Relaxed structures: CaPdGa2Sn

In CaPdGa2Sn, a fraction x of the Pd atoms was replaced by Pt. Every composition used one cell of 10 atoms with 2 of these sites, and the atoms and the lattice relaxed.

CaPdGa2Sn (Fmm2), relaxed in r2SCAN (our DFT code) (doubtful: the k-mesh, or the interpolation on it, may be too coarse):
{"group": "Fmm2", "cell": {"a": 5.94, "b": 5.98, "c": 11.91}, "sites": [["Ca", "4a", 0, 0, 0.9841], ["Ga", "8b", 0.25, 0.25, 0.2614], ["Pd", "4a", 0, 0, 0.3802], ["Sn", "4a", 0, 0, 0.6046]]}

CaPdGa2Sn (Fmm2), relaxed in PBEsol (our DFT code) (doubtful: the k-mesh, or the interpolation on it, may be too coarse):
{"group": "Fmm2", "cell": {"a": 5.893, "b": 5.928, "c": 11.887}, "sites": [["Ca", "4a", 0, 0, 0.9832], ["Ga", "8b", 0.25, 0.25, 0.2617], ["Pd", "4a", 0, 0, 0.3813], ["Sn", "4a", 0, 0, 0.6039]]}

CaPdGa2Sn (Fmm2), relaxed in mBEEF (VASP) (doubtful: the k-mesh, or the interpolation on it, may be too coarse):
{"group": "Fmm2", "cell": {"a": 5.923, "b": 6.053, "c": 11.805}, "sites": [["Ca", "4a", 0, 0, 0.9846], ["Ga", "8b", 0.25, 0.25, 0.2634], ["Pd", "4a", 0, 0, 0.3773], ["Sn", "4a", 0, 0, 0.603]]}

CaPdGa2Sn (Fmm2), relaxed in HSE06 (our DFT code) (doubtful: the k-mesh, or the interpolation on it, may be too coarse):
{"group": "Fmm2", "cell": {"a": 5.895, "b": 5.947, "c": 12.115}, "sites": [["Ca", "4a", 0, 0, 0.9827], ["Ga", "8b", 0.25, 0.25, 0.2606], ["Pd", "4a", 0, 0, 0.3828], ["Sn", "4a", 0, 0, 0.6049]]}

CaPdGa2Sn (Fmm2), relaxed in WC (SIESTA) (doubtful: the k-mesh, or the interpolation on it, may be too coarse):
{"group": "Fmm2", "cell": {"a": 5.893, "b": 5.907, "c": 12.083}, "sites": [["Ca", "4a", 0, 0, 0.9788], ["Ga", "8b", 0.25, 0.25, 0.2622], ["Pd", "4a", 0, 0, 0.3837], ["Sn", "4a", 0, 0, 0.6049]]}

Ca2PdPtGa4Sn2 (Amm2), relaxed in PBEsol (our DFT code) (doubtful: the k-mesh, or the interpolation on it, may be too coarse):
{"group": "Amm2", "cell": {"a": 5.931, "b": 5.951, "c": 11.805}, "sites": [["Ca", "2a", 0, 0, 0.016], ["Ca", "2b", 0.5, 0, 0.5167], ["Ga", "8f", 0.2512, 0.2499, 0.7381], ["Pd", "2b", 0.5, 0, 0.1197], ["Pt", "2a", 0, 0, 0.6199], ["Sn", "2a", 0, 0, 0.3958], ["Sn", "2b", 0.5, 0, 0.8963]]}

Ca2PdPtGa4Sn2 (Amm2), relaxed in mBEEF (VASP) (doubtful: the k-mesh, or the interpolation on it, may be too coarse):
{"group": "Amm2", "cell": {"a": 5.932, "b": 6.063, "c": 11.748}, "sites": [["Ca", "2a", 0, 0, 0.0152], ["Ca", "2b", 0.5, 0, 0.5152], ["Ga", "8f", 0.25, 0.249, 0.7364], ["Pd", "2b", 0.5, 0, 0.1236], ["Pt", "2a", 0, 0, 0.6227], ["Sn", "2a", 0, 0, 0.3972], ["Sn", "2b", 0.5, 0, 0.8972]]}

Ca2PdPtGa4Sn2 (Amm2), relaxed in HSE06 (our DFT code) (doubtful: the k-mesh, or the interpolation on it, may be too coarse):
{"group": "Amm2", "cell": {"a": 5.953, "b": 5.977, "c": 11.958}, "sites": [["Ca", "2a", 0, 0, 0.0158], ["Ca", "2b", 0.5, 0, 0.5168], ["Ga", "8f", 0.2501, 0.2493, 0.7388], ["Pd", "2b", 0.5, 0, 0.119], ["Pt", "2a", 0, 0, 0.619], ["Sn", "2a", 0, 0, 0.3955], ["Sn", "2b", 0.5, 0, 0.8953]]}

Ca2PdPtGa4Sn2 (Amm2), relaxed in WC (SIESTA) (doubtful: the k-mesh, or the interpolation on it, may be too coarse):
{"group": "Amm2", "cell": {"a": 5.929, "b": 5.93, "c": 12.002}, "sites": [["Ca", "2a", 0, 0, 0.0207], ["Ca", "2b", 0.5, 0, 0.5209], ["Ga", "8f", 0.2514, 0.2499, 0.2377], ["Pd", "2b", 0.5, 0, 0.1171], ["Pt", "2a", 0, 0, 0.6173], ["Sn", "2a", 0, 0, 0.3947], ["Sn", "2b", 0.5, 0, 0.8952]]}

CaPtGa2Sn (Fmm2), relaxed in r2SCAN (our DFT code) (doubtful: the k-mesh, or the interpolation on it, may be too coarse):
{"group": "Fmm2", "cell": {"a": 6.033, "b": 6.044, "c": 11.668}, "sites": [["Ca", "4a", 0, 0, 0.9864], ["Ga", "8b", 0.25, 0.25, 0.2623], ["Pt", "4a", 0, 0, 0.3768], ["Sn", "4a", 0, 0, 0.6038]]}

CaPtGa2Sn (Fmm2), relaxed in PBEsol (our DFT code) (doubtful: the k-mesh, or the interpolation on it, may be too coarse):
{"group": "Fmm2", "cell": {"a": 5.972, "b": 5.985, "c": 11.71}, "sites": [["Ca", "4a", 0, 0, 0.9846], ["Ga", "8b", 0.25, 0.25, 0.2623], ["Pt", "4a", 0, 0, 0.3788], ["Sn", "4a", 0, 0, 0.6038]]}

CaPtGa2Sn (Fmm2), relaxed in WC (SIESTA) (doubtful: the k-mesh, or the interpolation on it, may be too coarse):
{"group": "Fmm2", "cell": {"a": 5.967, "b": 5.968, "c": 11.904}, "sites": [["Ca", "4a", 0, 0, 0.98], ["Ga", "8b", 0.25, 0.25, 0.2625], ["Pt", "4a", 0, 0, 0.3816], ["Sn", "4a", 0, 0, 0.6052]]}
